Relaxed structures from a DFT study of Cu on As's site in As2Se3 (P21/c)

They can include metastable forms and reference structures, such as a clean host or a free molecule. Learned potentials proposed many of the starting structures, and made any amorphous part.

A periodic cell (23 As, 1 Cu and 36 Se atoms, charge -4), relaxed in DD-RSH-CAM:
60
Lattice="0 9.9959 0 0.1042 0 12.0943 12.9675 0 0.0064" pbc="T T T"
As 7.923 6.73 0.133
As 12.309 6.797 0.14
As 3.626 6.731 0.168
Se 4.279 8.765 1.223
Se 8.601 8.775 1.174
Se 12.913 8.823 1.248
Se 2.132 1.947 1.45
Se 6.357 1.969 1.476
Se 10.598 1.968 1.489
Se 2.074 5.939 1.849
Se 10.813 5.944 1.846
Se 6.415 5.836 1.859
As 10.16 8.04 2.849
As 5.801 7.928 2.893
As 1.531 8.067 2.892
As 0.662 2.717 3.247
As 4.987 3.027 3.178
As 9.169 3.021 3.206
Se 8.58 0.868 4.205
Se 0.166 0.653 4.251
Se 4.597 0.754 4.534
Se 0.206 7.008 4.624
Se 4.427 6.955 4.612
Se 8.745 7.114 4.574
Se 2.27 3.635 4.806
Se 6.521 3.812 4.777
Se 10.584 3.899 4.797
Cu 12.076 2.289 5.72
As 7.133 1.71 5.926
As 2.884 1.625 5.96
As 5.796 8.327 6.148
As 1.627 8.227 6.198
As 10.091 8.33 6.193
Se 10.816 6.256 7.202
Se 6.356 6.095 7.331
Se 2.24 6.161 7.261
Se 8.665 2.958 7.423
Se 4.202 2.998 7.523
Se 0.123 3.17 7.72
Se 8.452 9.062 7.769
Se 0.074 9.065 7.869
Se 4.309 9.059 7.856
As 7.941 6.831 8.87
As 3.824 6.891 8.915
As 12.403 6.963 8.856
As 7.227 2.077 9.139
As 11.632 2.099 9.184
As 2.816 2.082 9.27
Se 6.618 4.139 10.227
Se 2.33 4.141 10.401
Se 10.926 4.082 10.377
Se 2.397 7.93 10.626
Se 6.646 7.902 10.631
Se 11.048 7.985 10.599
Se 8.735 1.197 10.807
Se 0.133 1.205 10.908
Se 4.443 1.227 10.856
As 0.807 3.175 12.038
As 5.136 3.202 12.004
As 9.355 3.171 11.978

A periodic cell (23 As, 1 Cu and 36 Se atoms, charge +3, net moment 1 μB), relaxed in DD-RSH-CAM:
60
Lattice="0 9.9959 0 0.1042 0 12.0943 12.9675 0 0.0064" pbc="T T T"
As 3.852 6.746 0.131
As 8.239 6.772 0.146
As 12.645 6.833 0.093
Se 4.523 8.779 1.179
Se 0.199 8.865 1.232
Se 8.914 8.768 1.265
Se 6.245 1.936 1.462
Se 10.397 2.356 1.548
Se 1.57 2.049 1.726
Se 11.143 5.885 1.725
Se 2.318 5.943 1.824
Se 6.654 5.917 1.784
As 1.801 8.039 2.849
As 10.602 7.95 2.752
As 6.039 7.982 2.853
As 8.678 3.37 2.975
As 4.752 2.956 3.114
As 0.45 3.3 3.451
Se 4.29 0.888 4.229
Se 8.724 1.307 4.307
Se 10.163 4.598 4.524
Se 9.179 6.75 4.539
Se 0.42 6.988 4.553
Se 4.65 6.995 4.567
Se 6.236 3.889 4.803
Se 2.264 3.85 4.903
Se 12.505 1.459 4.981
As 2.813 1.774 5.94
As 6.88 1.859 5.86
Cu 10.277 2.239 5.96
As 1.77 8.18 6.183
As 6.059 8.156 6.176
As 10.693 8.076 6.296
Se 12.374 2.72 6.995
Se 6.741 6.141 7.244
Se 11.181 5.999 7.295
Se 2.405 6.165 7.267
Se 8.336 2.992 7.491
Se 4.168 2.914 7.605
Se 9.022 8.938 7.811
Se 0.115 8.972 7.805
Se 4.589 9.015 7.885
As 3.973 6.938 8.919
As 8.335 6.891 8.885
As 12.729 6.89 8.946
As 7.061 1.791 9.262
As 2.768 1.874 9.304
As 11.133 1.606 9.426
Se 10.829 3.91 10.061
Se 6.497 3.918 10.2
Se 2.114 3.926 10.386
Se 6.986 7.942 10.599
Se 11.264 7.905 10.586
Se 2.597 7.983 10.614
Se 4.355 1.091 10.927
Se 8.79 1.138 10.866
Se 12.857 1.067 10.954
As 9.247 3.324 11.805
As 4.987 3.153 11.934
As 0.449 3.17 11.979

A periodic cell (23 As, 1 Cu and 36 Se atoms, net moment 2 μB), relaxed in DD-RSH-CAM:
60
Lattice="0 9.9959 0 0.1042 0 12.0943 12.9675 0 0.0064" pbc="T T T"
As 12.407 6.783 0.1
As 3.766 6.763 0.158
As 8.101 6.791 0.156
Se 0.075 8.808 1.167
Se 4.422 8.805 1.192
Se 8.734 8.83 1.197
Se 10.565 2.05 1.446
Se 1.971 2.058 1.406
Se 6.243 2.038 1.52
Se 2.232 5.945 1.841
Se 10.875 5.963 1.78
Se 6.591 5.953 1.862
As 10.311 8.04 2.837
As 1.643 8.051 2.831
As 5.984 8.046 2.859
As 0.483 2.747 3.24
As 4.881 3.039 3.249
As 9.343 3.038 3.274
Se 12.896 0.654 4.164
Se 4.263 0.938 4.229
Se 8.823 0.975 4.365
Se 11.175 3.863 4.588
Se 0.283 7.031 4.563
Se 4.613 7.035 4.586
Se 8.932 7.032 4.566
Se 1.969 3.71 4.88
Se 6.463 3.773 4.898
As 2.741 1.714 5.937
As 7.151 1.745 5.933
Cu 12.131 2.059 5.913
As 1.663 8.233 6.172
As 5.995 8.222 6.205
As 10.314 8.212 6.18
Se 2.3 6.19 7.222
Se 6.645 6.183 7.244
Se 10.97 6.164 7.203
Se 4.107 2.957 7.525
Se 8.494 2.931 7.568
Se 12.835 3.181 7.829
Se 4.469 9.05 7.9
Se 8.807 9.038 7.893
Se 0.14 9.066 7.867
As 3.87 6.949 8.888
As 8.208 6.95 8.905
As 12.526 6.957 8.868
As 2.732 2.017 9.291
As 7.045 1.99 9.276
As 11.373 2.062 9.32
Se 2.268 4.122 10.332
Se 6.489 4.091 10.287
Se 10.698 4.122 10.347
Se 2.502 7.956 10.621
Se 6.821 7.961 10.62
Se 11.15 7.994 10.58
Se 4.338 1.23 10.927
Se 8.574 1.214 10.956
Se 12.933 1.282 10.986
As 0.677 3.32 11.97
As 4.976 3.259 12.001
As 9.193 3.258 12.01

A periodic cell (24 As and 36 Se atoms), relaxed in DD-RSH-CAM:
60
Lattice="0 9.9959 0 0.1042 0 12.0943 12.9675 0 0.0064" pbc="T T T"
As 3.817 6.776 0.156
As 8.142 6.76 0.163
As 12.466 6.761 0.164
Se 0.147 8.811 1.183
Se 4.47 8.816 1.192
Se 8.796 8.8 1.199
Se 1.888 2.064 1.483
Se 6.22 2.059 1.493
Se 10.546 2.053 1.492
Se 6.615 5.947 1.86
Se 10.953 5.944 1.871
Se 2.297 5.959 1.858
As 6.032 8.046 2.856
As 10.354 8.04 2.868
As 1.706 8.056 2.855
As 9.152 3.043 3.221
As 0.505 3.061 3.21
As 4.828 3.051 3.217
Se 4.242 0.944 4.201
Se 8.553 0.937 4.201
Se 12.887 0.958 4.204
Se 0.329 7.045 4.578
Se 4.658 7.042 4.583
Se 8.975 7.038 4.592
Se 2.067 3.803 4.883
Se 6.386 3.798 4.893
Se 10.697 3.805 4.897
As 2.728 1.758 5.908
As 7.046 1.752 5.915
As 11.368 1.757 5.913
As 1.71 8.228 6.2
As 6.045 8.22 6.204
As 10.365 8.212 6.203
Se 2.372 6.19 7.237
Se 6.694 6.181 7.246
Se 11.018 6.175 7.247
Se 4.105 2.933 7.538
Se 8.44 2.931 7.533
Se 12.749 2.942 7.537
Se 0.19 9.04 7.901
Se 4.529 9.049 7.903
Se 8.852 9.038 7.906
As 8.258 6.943 8.91
As 12.577 6.943 8.913
As 3.929 6.956 8.905
As 2.728 1.939 9.265
As 7.075 1.928 9.268
As 11.353 1.947 9.267
Se 2.129 4.042 10.245
Se 6.484 4.032 10.251
Se 10.786 4.057 10.256
Se 11.19 7.944 10.632
Se 2.543 7.961 10.625
Se 6.879 7.951 10.63
Se 4.291 1.196 10.936
Se 8.65 1.187 10.93
Se 12.92 1.199 10.934
As 0.61 3.245 11.952
As 4.954 3.242 11.954
As 9.27 3.238 11.962

A periodic cell (23 As, 1 Cu and 36 Se atoms, charge +1, net moment 1 μB), relaxed in HSE06:
60
Lattice="0 9.9959 0 0.1042 0 12.0943 12.9675 0 0.0064" pbc="T T T"
As 12.481 6.741 0.117
As 3.851 6.787 0.099
As 8.171 6.8 0.104
Se 0.163 8.792 1.143
Se 4.492 8.831 1.134
Se 8.838 8.834 1.136
Se 1.867 2.015 1.481
Se 6.217 2.126 1.459
Se 10.447 2.063 1.502
Se 10.938 5.929 1.804
Se 2.351 5.952 1.81
Se 6.643 5.99 1.806
As 1.742 8.042 2.801
As 10.37 8.024 2.807
As 6.07 8.095 2.797
As 4.776 3.105 3.141
As 0.555 3.114 3.173
As 9.246 3.068 3.296
Se 4.285 0.988 4.169
Se 8.539 0.994 4.312
Se 12.721 1.147 4.344
Se 0.37 7.029 4.521
Se 8.983 7.018 4.52
Se 4.68 7.126 4.535
Se 2.126 3.844 4.841
Se 6.316 3.93 4.806
Se 11.594 2.587 5.825
As 2.75 1.789 5.872
As 6.819 1.883 5.876
As 10.446 8.159 6.09
As 1.718 8.228 6.155
As 6.05 8.314 6.156
Cu 9.617 1.405 6.494
Se 11.041 6.1 7.126
Se 2.433 6.204 7.184
Se 6.735 6.282 7.184
Se 4.097 2.957 7.528
Se 8.232 3.081 7.531
Se 12.955 3.116 7.717
Se 0.168 8.983 7.847
Se 9.015 9.101 7.805
Se 4.525 9.098 7.864
As 12.591 6.862 8.826
As 3.964 6.988 8.863
As 8.287 7.025 8.856
As 2.745 1.871 9.241
As 11.415 1.998 9.233
As 6.957 1.951 9.302
Se 2.082 3.972 10.206
Se 6.399 4.079 10.236
Se 10.791 4.071 10.275
Se 2.545 7.949 10.577
Se 11.217 7.888 10.554
Se 6.902 8.003 10.568
Se 12.877 1.129 10.926
Se 4.32 1.184 10.92
Se 8.617 1.224 10.879
As 0.577 3.177 11.935
As 4.893 3.257 11.944
As 9.219 3.277 11.94

A periodic cell (23 As, 1 Cu and 36 Se atoms, net moment 2 μB), relaxed in HSE06:
60
Lattice="0 9.9959 0 0.1042 0 12.0943 12.9675 0 0.0064" pbc="T T T"
As 12.415 6.771 0.105
As 3.763 6.773 0.152
As 8.098 6.792 0.15
Se 0.063 8.805 1.17
Se 4.419 8.815 1.188
Se 8.743 8.827 1.197
Se 1.96 2.061 1.396
Se 6.234 2.038 1.517
Se 10.57 2.05 1.464
Se 10.876 5.947 1.795
Se 2.228 5.951 1.836
Se 6.582 5.95 1.849
As 10.309 8.028 2.845
As 1.642 8.062 2.831
As 5.982 8.045 2.851
As 0.5 2.758 3.247
As 4.873 3.042 3.249
As 9.388 3.05 3.307
Se 12.881 0.691 4.182
Se 4.268 0.939 4.233
Se 8.813 0.984 4.365
Se 0.284 7.032 4.559
Se 4.61 7.034 4.578
Se 8.931 7.019 4.572
Se 11.234 3.823 4.656
Se 2.013 3.72 4.86
Se 6.457 3.777 4.896
As 2.744 1.725 5.938
As 7.149 1.75 5.934
Cu 12.175 2.05 5.93
As 1.655 8.237 6.174
As 5.995 8.216 6.199
As 10.332 8.197 6.181
Se 10.979 6.137 7.203
Se 2.302 6.19 7.216
Se 6.646 6.179 7.242
Se 4.111 2.961 7.528
Se 8.484 2.94 7.576
Se 12.803 3.204 7.796
Se 0.12 9.05 7.865
Se 8.822 9.037 7.887
Se 4.471 9.054 7.892
As 8.213 6.95 8.898
As 12.535 6.936 8.871
As 3.873 6.953 8.881
As 2.722 2.015 9.28
As 7.046 1.988 9.288
As 11.351 2.088 9.297
Se 2.235 4.123 10.306
Se 6.482 4.088 10.298
Se 10.69 4.142 10.354
Se 2.502 7.964 10.611
Se 6.825 7.966 10.612
Se 11.152 7.975 10.583
Se 4.311 1.23 10.93
Se 8.58 1.213 10.966
Se 12.92 1.273 10.958
As 0.655 3.311 11.954
As 4.961 3.257 12.005
As 9.2 3.26 12.024

A periodic cell (23 As, 1 Cu and 36 Se atoms, charge +1, net moment 1 μB), relaxed in DD-RSH-CAM:
60
Lattice="0 9.9959 0 0.1042 0 12.0943 12.9675 0 0.0064" pbc="T T T"
As 12.482 6.744 0.118
As 3.855 6.789 0.098
As 8.174 6.802 0.107
Se 0.167 8.793 1.147
Se 4.49 8.834 1.134
Se 8.84 8.838 1.138
Se 1.881 2.011 1.469
Se 6.211 2.126 1.459
Se 10.439 2.069 1.512
Se 2.355 5.948 1.805
Se 10.942 5.929 1.805
Se 6.644 5.989 1.805
As 1.746 8.036 2.802
As 10.368 8.021 2.809
As 6.069 8.094 2.793
As 4.767 3.116 3.131
As 0.574 3.111 3.162
As 9.235 3.071 3.301
Se 4.283 1.003 4.169
Se 8.491 1.001 4.28
Se 12.725 1.17 4.357
Se 0.373 7.02 4.519
Se 8.982 7.005 4.519
Se 4.684 7.131 4.534
Se 2.133 3.842 4.838
Se 6.293 3.946 4.802
Se 11.642 2.666 5.801
As 2.75 1.791 5.877
As 6.807 1.902 5.866
As 10.437 8.134 6.1
As 1.723 8.22 6.152
As 6.055 8.31 6.161
Cu 9.642 1.379 6.484
Se 11.049 6.084 7.129
Se 2.434 6.196 7.185
Se 6.719 6.268 7.18
Se 4.092 2.96 7.534
Se 8.212 3.101 7.526
Se 12.973 3.125 7.723
Se 0.168 8.973 7.839
Se 9.017 9.047 7.847
Se 4.527 9.098 7.864
As 12.598 6.858 8.832
As 3.963 6.989 8.861
As 8.272 6.979 8.864
As 2.745 1.874 9.248
As 11.423 2.004 9.232
As 6.949 1.961 9.295
Se 2.079 3.975 10.211
Se 6.388 4.082 10.241
Se 10.799 4.071 10.279
Se 11.221 7.89 10.553
Se 2.549 7.952 10.577
Se 6.905 7.995 10.569
Se 12.876 1.133 10.926
Se 4.319 1.182 10.922
Se 8.611 1.227 10.87
As 0.578 3.179 11.941
As 4.887 3.257 11.946
As 9.221 3.275 11.94

A periodic cell (23 As, 1 Cu and 36 Se atoms), relaxed in DD-RSH-CAM:
60
Lattice="0 9.9959 0 0.1042 0 12.0943 12.9675 0 0.0064" pbc="T T T"
As 3.815 6.785 0.138
As 12.484 6.819 0.096
As 8.153 6.722 0.158
Se 8.808 8.746 1.228
Se 4.517 8.808 1.182
Se 0.082 8.868 1.176
Se 1.916 2.047 1.447
Se 6.208 1.969 1.518
Se 10.521 2.086 1.559
Se 6.605 5.883 1.828
Se 11.007 5.887 1.768
Se 2.261 6 1.819
As 10.42 7.938 2.825
As 1.683 8.109 2.811
As 6.038 7.976 2.851
As 0.518 3.081 3.127
As 4.828 2.995 3.228
As 9.181 3.039 3.317
Se 12.594 1.099 4.102
Se 4.184 0.915 4.229
Se 8.616 0.93 4.298
Se 0.341 7.073 4.542
Se 9.096 6.798 4.551
Se 4.627 6.989 4.555
Se 2.068 3.814 4.834
Se 6.363 3.74 4.919
Se 10.675 3.912 4.964
As 2.687 1.788 5.916
As 7.055 1.701 5.952
Cu 12.156 2.367 5.958
As 6.054 8.141 6.164
As 10.403 8.097 6.153
As 1.702 8.282 6.159
Se 6.656 6.109 7.248
Se 11.135 6.078 7.238
Se 2.341 6.241 7.213
Se 4.102 2.954 7.518
Se 8.442 2.864 7.58
Se 8.863 8.921 7.832
Se 0.143 9.072 7.832
Se 12.772 3.44 7.876
Se 4.571 9.027 7.862
As 8.255 6.856 8.885
As 3.919 6.961 8.885
As 12.638 6.976 8.906
As 7.05 1.9 9.305
As 2.728 1.993 9.268
As 11.32 2.179 9.295
Se 6.461 4.004 10.288
Se 2.254 4.1 10.301
Se 10.636 4.165 10.426
Se 6.905 7.903 10.607
Se 2.568 8.003 10.607
Se 11.186 7.979 10.575
Se 4.275 1.166 10.92
Se 12.902 1.299 10.905
Se 8.624 1.159 10.975
As 4.943 3.184 11.996
As 0.672 3.295 11.95
As 9.15 3.211 12.064
